Relaxed structures: Sr4Ga3Si

In Sr4Ga3Si, every Ga atom was replaced by Zn or Sn. Each began in the structure of Sr4Ga3Si, and the atoms and the lattice relaxed within its symmetry.

Sr4Ga3Si (Pmm2), relaxed in PBEsol (GPAW):
{"group": "Pmm2", "cell": {"a": 4.285, "b": 4.648, "c": 11.861}, "sites": [["Ga", "1a", 0, 0, 0.7019], ["Ga", "1b", 0, 0.5, 0.1994], ["Ga", "1c", 0.5, 0, 0.5783], ["Si", "1d", 0.5, 0.5, 0.0742], ["Sr", "1a", 0, 0, 0.9991], ["Sr", "1b", 0, 0.5, 0.4959], ["Sr", "1c", 0.5, 0, 0.277], ["Sr", "1d", 0.5, 0.5, 0.7861]]}

Sr4Ga3Si (Pmm2), relaxed in optPBE-vdW (VASP):
{"group": "Pmm2", "cell": {"a": 4.334, "b": 4.721, "c": 11.958}, "sites": [["Ga", "1a", 0, 0, 0.7046], ["Ga", "1b", 0, 0.5, 0.2009], ["Ga", "1c", 0.5, 0, 0.5754], ["Si", "1d", 0.5, 0.5, 0.073], ["Sr", "1a", 0, 0, 0.9995], ["Sr", "1b", 0, 0.5, 0.4959], ["Sr", "1c", 0.5, 0, 0.2766], ["Sr", "1d", 0.5, 0.5, 0.7861]]}

Sr4Zn3Si (Pmm2), relaxed in PBEsol (GPAW):
{"group": "Pmm2", "cell": {"a": 4.364, "b": 4.62, "c": 11.695}, "sites": [["Si", "1d", 0.5, 0.5, 0.075], ["Sr", "1a", 0, 0, 0.9993], ["Sr", "1b", 0, 0.5, 0.4956], ["Sr", "1c", 0.5, 0, 0.2742], ["Sr", "1d", 0.5, 0.5, 0.7917], ["Zn", "1a", 0, 0, 0.699], ["Zn", "1b", 0, 0.5, 0.1895], ["Zn", "1c", 0.5, 0, 0.5877]]}

Sr4Zn3Si (Pmm2), relaxed in optPBE-vdW (VASP):
{"group": "Pmm2", "cell": {"a": 4.452, "b": 4.659, "c": 11.894}, "sites": [["Si", "1d", 0.5, 0.5, 0.0722], ["Sr", "1a", 0, 0, 0.0009], ["Sr", "1b", 0, 0.5, 0.4943], ["Sr", "1c", 0.5, 0, 0.2726], ["Sr", "1d", 0.5, 0.5, 0.7927], ["Zn", "1a", 0, 0, 0.7035], ["Zn", "1b", 0, 0.5, 0.1942], ["Zn", "1c", 0.5, 0, 0.5815]]}

Sr4Sn3Si (Pmm2), relaxed in PBEsol (GPAW):
{"group": "Pmm2", "cell": {"a": 4.372, "b": 4.951, "c": 11.825}, "sites": [["Si", "1d", 0.5, 0.5, 0.0654], ["Sn", "1a", 0, 0, 0.7202], ["Sn", "1b", 0, 0.5, 0.2072], ["Sn", "1c", 0.5, 0, 0.559], ["Sr", "1a", 0, 0, 0.0046], ["Sr", "1b", 0, 0.5, 0.5001], ["Sr", "1c", 0.5, 0, 0.2696], ["Sr", "1d", 0.5, 0.5, 0.7859]]}

Sr4Sn3Si (Pmm2), relaxed in optPBE-vdW (VASP):
{"group": "Pmm2", "cell": {"a": 4.454, "b": 5.03, "c": 11.957}, "sites": [["Si", "1d", 0.5, 0.5, 0.0636], ["Sn", "1a", 0, 0, 0.7219], ["Sn", "1b", 0, 0.5, 0.2088], ["Sn", "1c", 0.5, 0, 0.5572], ["Sr", "1a", 0, 0, 0.0058], ["Sr", "1b", 0, 0.5, 0.5013], ["Sr", "1c", 0.5, 0, 0.2681], ["Sr", "1d", 0.5, 0.5, 0.7854]]}

Sr4Sn3Si (Pmm2), held on the lattice of Sr4Ga3Si, relaxed in r2SCAN (VASP):
{"group": "Pmm2", "cell": {"a": 4.323, "b": 4.73, "c": 11.859}, "sites": [["Si", "1d", 0.5, 0.5, 0.0663], ["Sn", "1a", 0, 0, 0.7196], ["Sn", "1b", 0, 0.5, 0.2064], ["Sn", "1c", 0.5, 0, 0.5599], ["Sr", "1a", 0, 0, 0.0029], ["Sr", "1b", 0, 0.5, 0.4972], ["Sr", "1c", 0.5, 0, 0.2718], ["Sr", "1d", 0.5, 0.5, 0.7879]]}

Sr4Sn3Si (Pmm2), held on the lattice of Sr4Ga3Si, relaxed in PBEsol (GPAW):
{"group": "Pmm2", "cell": {"a": 4.284, "b": 4.649, "c": 11.862}, "sites": [["Si", "1d", 0.5, 0.5, 0.0661], ["Sn", "1a", 0, 0, 0.7193], ["Sn", "1b", 0, 0.5, 0.2062], ["Sn", "1c", 0.5, 0, 0.5603], ["Sr", "1a", 0, 0, 0.0016], ["Sr", "1b", 0, 0.5, 0.4956], ["Sr", "1c", 0.5, 0, 0.2736], ["Sr", "1d", 0.5, 0.5, 0.7893]]}

Sr4Sn3Si (Pmm2), held on the lattice of Sr4Ga3Si, relaxed in optPBE-vdW (VASP):
{"group": "Pmm2", "cell": {"a": 4.334, "b": 4.721, "c": 11.958}, "sites": [["Si", "1d", 0.5, 0.5, 0.0643], ["Sn", "1a", 0, 0, 0.7212], ["Sn", "1b", 0, 0.5, 0.2078], ["Sn", "1c", 0.5, 0, 0.5583], ["Sr", "1a", 0, 0, 0.0027], ["Sr", "1b", 0, 0.5, 0.4966], ["Sr", "1c", 0.5, 0, 0.2724], ["Sr", "1d", 0.5, 0.5, 0.7888]]}
